Relaxed structures: Ni3Sn2Sb2

Films of Ni3Sn2Sb2 were cut with (001) or (110) faces. Each has the bulk's composition, and bare surfaces. Indices refer to the conventional cell of the ordered crystal (C2/m). The in-plane lattice was held at the bulk's, and all atoms relaxed.

The (110) surface of Ni3Sn2Sb2 (C2/m), 7.7 Å film, relaxed in PBE (VASP):
14
Lattice="5.3939 -0.0003 0 -1.6196 6.2712 0 0 0 20.146" pbc="T T F"
Sb 2.376 5.923 6.653
Sn 3.845 3.296 7.23
Ni 1.09 3.77 7.483
Ni -0.135 1.367 8.224
Sn -0.098 5.733 8.686
Ni 2.714 5.153 9.111
Sb 1.492 2.808 9.751
Sb 3.901 1.169 10.395
Ni 1.06 5.096 11.035
Sn 3.872 4.515 11.46
Ni 0.135 2.61 11.922
Ni 4.303 0.207 12.663
Sn 1.549 0.681 12.916
Sb 1.398 4.326 13.493
